Relaxed structures: Ga4TeSe2S

In Ga4TeSe2S, a fraction x of the Ga atoms was replaced by In. Every composition used one cell of 16 atoms with 8 of these sites, and the atoms and the lattice relaxed.

Ga4TeSe2S (P2/m), relaxed in HSE06+D3 (VASP):
{"group": "P2/m", "cell": {"a": 6.552, "b": 3.8, "c": 16.454, "beta": 90.74}, "sites": [["Ga", "2m", 0.347, 0, 0.8146], ["Ga", "2m", 0.3504, 0, 0.6659], ["Ga", "2n", 0.1461, 0.5, 0.1857], ["Ga", "2n", 0.1592, 0.5, 0.3344], ["S", "2m", 0.3233, 0, 0.3935], ["Se", "2n", 0.1776, 0.5, 0.5971], ["Se", "2n", 0.1853, 0.5, 0.8827], ["Te", "2m", 0.3117, 0, 0.1006]]}

Ga4TeSe2S (P2/m), relaxed in rev-vdW-DF2 (VASP):
{"group": "P2/m", "cell": {"a": 6.603, "b": 3.832, "c": 16.227, "beta": 90.82}, "sites": [["Ga", "2m", 0.3464, 0, 0.8156], ["Ga", "2m", 0.3488, 0, 0.6645], ["Ga", "2n", 0.1483, 0.5, 0.1851], ["Ga", "2n", 0.1613, 0.5, 0.3361], ["S", "2m", 0.3258, 0, 0.3975], ["Se", "2n", 0.176, 0.5, 0.5931], ["Se", "2n", 0.1836, 0.5, 0.886], ["Te", "2m", 0.3119, 0, 0.0968]]}

Ga4TeSe2S (P2/m), relaxed in r2SCAN+D3(BJ) (VASP):
{"group": "P2/m", "cell": {"a": 6.546, "b": 3.798, "c": 16.238, "beta": 90.83}, "sites": [["Ga", "2m", 0.3469, 0, 0.8147], ["Ga", "2m", 0.3498, 0, 0.6652], ["Ga", "2n", 0.1466, 0.5, 0.1856], ["Ga", "2n", 0.16, 0.5, 0.3351], ["S", "2m", 0.3244, 0, 0.3954], ["Se", "2n", 0.1768, 0.5, 0.5954], ["Se", "2n", 0.1851, 0.5, 0.8838], ["Te", "2m", 0.3114, 0, 0.0992]]}

InGa3TeSe2S (Pm), relaxed in HSE06+D3 (VASP):
{"group": "Pm", "cell": {"a": 6.666, "b": 3.849, "c": 16.697, "beta": 90.84}, "sites": [["Ga", "1a", 0.3437, 0, 0.8223], ["Ga", "1a", 0.6446, 0, 0.1839], ["Ga", "1a", 0.6454, 0, 0.3323], ["Ga", "1b", 0.1634, 0.5, 0.3431], ["Ga", "1b", 0.8472, 0.5, 0.6645], ["Ga", "1b", 0.8581, 0.5, 0.8125], ["In", "1a", 0.3444, 0, 0.6667], ["In", "1b", 0.1541, 0.5, 0.1879], ["S", "1a", 0.3292, 0, 0.3982], ["S", "1a", 0.6912, 0, 0.6071], ["Se", "1b", 0.1604, 0.5, 0.5888], ["Se", "1b", 0.1803, 0.5, 0.8865], ["Se", "1b", 0.8029, 0.5, 0.1184], ["Se", "1b", 0.8176, 0.5, 0.4001], ["Te", "1a", 0.3234, 0, 0.0915], ["Te", "1a", 0.6941, 0, 0.8964]]}

InGa3TeSe2S (Pm), relaxed in rev-vdW-DF2 (VASP):
{"group": "Pm", "cell": {"a": 6.72, "b": 3.882, "c": 16.492, "beta": 90.85}, "sites": [["Ga", "1a", 0.3444, 0, 0.824], ["Ga", "1a", 0.6447, 0, 0.1824], ["Ga", "1a", 0.6462, 0, 0.3331], ["Ga", "1b", 0.1641, 0.5, 0.3455], ["Ga", "1b", 0.8458, 0.5, 0.6625], ["Ga", "1b", 0.8563, 0.5, 0.8127], ["In", "1a", 0.3439, 0, 0.6658], ["In", "1b", 0.1556, 0.5, 0.1878], ["S", "1a", 0.3312, 0, 0.4023], ["S", "1a", 0.6902, 0, 0.6027], ["Se", "1b", 0.1597, 0.5, 0.5849], ["Se", "1b", 0.1786, 0.5, 0.8898], ["Se", "1b", 0.8042, 0.5, 0.1148], ["Se", "1b", 0.8172, 0.5, 0.4041], ["Te", "1a", 0.3228, 0, 0.0876], ["Te", "1a", 0.6952, 0, 0.9002]]}

InGa3TeSe2S (Pm), relaxed in r2SCAN+D3(BJ) (VASP):
{"group": "Pm", "cell": {"a": 6.666, "b": 3.851, "c": 16.505, "beta": 90.88}, "sites": [["Ga", "1a", 0.3438, 0, 0.8225], ["Ga", "1a", 0.6451, 0, 0.184], ["Ga", "1a", 0.6458, 0, 0.3332], ["Ga", "1b", 0.1642, 0.5, 0.3454], ["Ga", "1b", 0.8456, 0.5, 0.6626], ["Ga", "1b", 0.8573, 0.5, 0.8114], ["In", "1a", 0.3433, 0, 0.6657], ["In", "1b", 0.1558, 0.5, 0.1892], ["S", "1a", 0.3308, 0, 0.401], ["S", "1a", 0.69, 0, 0.6041], ["Se", "1b", 0.1591, 0.5, 0.5863], ["Se", "1b", 0.1794, 0.5, 0.8869], ["Se", "1b", 0.8041, 0.5, 0.118], ["Se", "1b", 0.8175, 0.5, 0.4022], ["Te", "1a", 0.3234, 0, 0.0904], ["Te", "1a", 0.6948, 0, 0.897]]}

In5Ga3Te2Se4S2 (Pm), relaxed in rev-vdW-DF2 (VASP):
{"group": "Pm", "cell": {"a": 6.877, "b": 3.994, "c": 16.753, "beta": 91.23}, "sites": [["Ga", "1a", 0.35, 0, 0.6537], ["Ga", "1a", 0.6477, 0, 0.3451], ["Ga", "1b", 0.8567, 0.5, 0.824], ["In", "1a", 0.3458, 0, 0.8107], ["In", "1a", 0.6461, 0, 0.1868], ["In", "1b", 0.1511, 0.5, 0.1774], ["In", "1b", 0.1661, 0.5, 0.3436], ["In", "1b", 0.8369, 0.5, 0.6662], ["S", "1a", 0.3443, 0, 0.4097], ["S", "1a", 0.6619, 0, 0.5974], ["Se", "1b", 0.18, 0.5, 0.8899], ["Se", "1b", 0.1831, 0.5, 0.5893], ["Se", "1b", 0.8063, 0.5, 0.107], ["Se", "1b", 0.8117, 0.5, 0.4119], ["Te", "1a", 0.3151, 0, 0.0829], ["Te", "1a", 0.6971, 0, 0.9043]]}

In5Ga3Te2Se4S2 (Pm), relaxed in r2SCAN+D3(BJ) (VASP):
{"group": "Pm", "cell": {"a": 6.828, "b": 3.962, "c": 16.799, "beta": 91.32}, "sites": [["Ga", "1a", 0.3494, 0, 0.6545], ["Ga", "1a", 0.6486, 0, 0.3446], ["Ga", "1b", 0.8581, 0.5, 0.8224], ["In", "1a", 0.3456, 0, 0.8097], ["In", "1a", 0.6452, 0, 0.188], ["In", "1b", 0.1497, 0.5, 0.1788], ["In", "1b", 0.1672, 0.5, 0.3434], ["In", "1b", 0.8369, 0.5, 0.6664], ["S", "1a", 0.3455, 0, 0.4081], ["S", "1a", 0.6611, 0, 0.5993], ["Se", "1b", 0.1805, 0.5, 0.887], ["Se", "1b", 0.183, 0.5, 0.5914], ["Se", "1b", 0.8052, 0.5, 0.11], ["Se", "1b", 0.8126, 0.5, 0.4096], ["Te", "1a", 0.3136, 0, 0.0858], ["Te", "1a", 0.6979, 0, 0.901]]}

In3GaTeSe2S (P2/m), relaxed in rev-vdW-DF2 (VASP):
{"group": "P2/m", "cell": {"a": 6.945, "b": 4.006, "c": 16.899, "beta": 90.43}, "sites": [["Ga", "2n", 0.1509, 0.5, 0.6557], ["In", "2m", 0.3428, 0, 0.1756], ["In", "2m", 0.3493, 0, 0.3405], ["In", "2n", 0.1506, 0.5, 0.8127], ["S", "2m", 0.3029, 0, 0.6003], ["Se", "2n", 0.1687, 0.5, 0.4156], ["Se", "2n", 0.1696, 0.5, 0.1017], ["Te", "2m", 0.3128, 0, 0.9101]]}

In3GaTeSe2S (P2/m), relaxed in r2SCAN+D3(BJ) (VASP):
{"group": "P2/m", "cell": {"a": 6.896, "b": 3.976, "c": 16.948, "beta": 90.38}, "sites": [["Ga", "2n", 0.1508, 0.5, 0.6558], ["In", "2m", 0.342, 0, 0.1774], ["In", "2m", 0.349, 0, 0.3406], ["In", "2n", 0.1501, 0.5, 0.8111], ["S", "2m", 0.303, 0, 0.6019], ["Se", "2n", 0.168, 0.5, 0.4139], ["Se", "2n", 0.1701, 0.5, 0.1051], ["Te", "2m", 0.3135, 0, 0.9066]]}

In4TeSe2S (P2/m), relaxed in rev-vdW-DF2 (VASP):
{"group": "P2/m", "cell": {"a": 7.056, "b": 4.095, "c": 17.037, "beta": 90.75}, "sites": [["In", "2m", 0.3463, 0, 0.8225], ["In", "2m", 0.3471, 0, 0.6578], ["In", "2n", 0.1495, 0.5, 0.1791], ["In", "2n", 0.1604, 0.5, 0.3438], ["S", "2m", 0.3259, 0, 0.4073], ["Se", "2n", 0.1761, 0.5, 0.5833], ["Se", "2n", 0.1829, 0.5, 0.8963], ["Te", "2m", 0.3125, 0, 0.0875]]}

In4TeSe2S (P2/m), relaxed in r2SCAN+D3(BJ) (VASP):
{"group": "P2/m", "cell": {"a": 7.008, "b": 4.065, "c": 17.099, "beta": 90.76}, "sites": [["In", "2m", 0.3459, 0, 0.8211], ["In", "2m", 0.3466, 0, 0.6581], ["In", "2n", 0.1492, 0.5, 0.1805], ["In", "2n", 0.1607, 0.5, 0.3435], ["S", "2m", 0.3263, 0, 0.4053], ["Se", "2n", 0.1757, 0.5, 0.5855], ["Se", "2n", 0.183, 0.5, 0.8931], ["Te", "2m", 0.3129, 0, 0.0906]]}
